Tetragonal Ti3Mo3C4N2 from first principles

This crystal was derived from Ti3Ta3C4N2 (P4mm; itself made from TiC by substitution) by replacing Ta by Mo.

How was it computed?
The geometry is from r2SCAN (our DFT code, 500 eV cutoff) under symmetry constraints. Values from the hybrid HSE06 (our DFT code) and PBEsol (our DFT code) follow a separate relaxation.

Computing times, on virtual CPUs of a shared AMD EPYC server
Method | k-points | One run
r2SCAN (our DFT code) | 11×11×3 | 56 s on 1 CPU
r2SCAN (VASP) | 11×11×3 | not given
PBEsol (our DFT code) | 11×11×3 | 36 s on 1 CPU
r2SCAN+SOC (our DFT code) | 11×11×3 | 2.2 min on 1 CPU
HSE06 (our DFT code) | 10×10×3 | 70 s on 6 CPUs
HISS (our DFT code) | 10×10×3 | 72 s on 6 CPUs
One run is the wall time to compute the 12-atom cell from scratch, at fixed geometry with those k-points, plus any analysis of its bands, orbitals and charges, which differs between methods.

A machine-learned potential finds that this structure, once disturbed, distorts and gains at least 16 meV per atom. The formation energy's elemental references include diamond-cubic C. HSE06 tends to make a metal's bands too wide and its moments too large, so a GGA is often nearer to measurement. The density of states is a broadened average over interpolated bands, and can be 20% or more from the value at the Fermi level itself.

Where are the atoms?
The crystal is tetragonal (P4mm). Its primitive cell in POSCAR format:
Ti3Mo3C4N2
1.0
3.0523 0 0
0 3.0523 0
0 0 12.9578
C N Ti Mo
4 2 3 3
Direct
0 0 0.1684
0.5 0.5 0.3336
0 0 0.4979
0.5 0.5 0.9999
0.5 0.5 0.6686
0 0 0.8307
0.5 0.5 0.1661
0.5 0.5 0.501
0.5 0.5 0.8369
0 0 0.0052
0 0 0.3353
0 0 0.6565

What does the calculation predict?
Method | Formation energy (eV/atom) | Volume per atom (Å³) | Bulk modulus (GPa) | Density of states within 0.4 eV of E_F (states/eV per atom)
r2SCAN | −0.729 | 10.06 | n/a | 0.46
HSE06 | −0.643 | 9.86 | n/a | 0.35
PBEsol | −0.715 | 9.84 | 318 | 0.47

It has no band gap in r2SCAN, and the states at the Fermi level are mainly Mo d and Ti d. It has none in HSE06 or HISS either.

What is known of its stability?
At 0 K, PBEsol finds no imaginary vibration at the zone centre, though the machine-learned potential PET-OMAD-S finds it unstable, with imaginary vibration in a supercell of 48 atoms (down to 262i cm⁻¹).